Relaxed structures: Cs2NaInF6

In Cs2NaInF6, every In atom was replaced by Sc or Y. Each began in the structure of Cs2NaInF6, and the atoms and the lattice relaxed within its symmetry.

Cs2NaScF6 (Fm-3m), relaxed in PBEsol (VASP):
{"group": "Fm-3m", "cell": {"a": 8.791}, "sites": [["Cs", "8c", 0.25, 0.25, 0.25], ["F", "24e", 0, 0, 0.2308], ["Na", "4b", 0, 0, 0.5], ["Sc", "4a", 0, 0, 0]]}

Cs2NaYF6 (Fm-3m), relaxed in PBEsol (VASP):
{"group": "Fm-3m", "cell": {"a": 8.996}, "sites": [["Cs", "8c", 0.25, 0.25, 0.25], ["F", "24e", 0, 0, 0.2407], ["Na", "4b", 0, 0, 0.5], ["Y", "4a", 0, 0, 0]]}
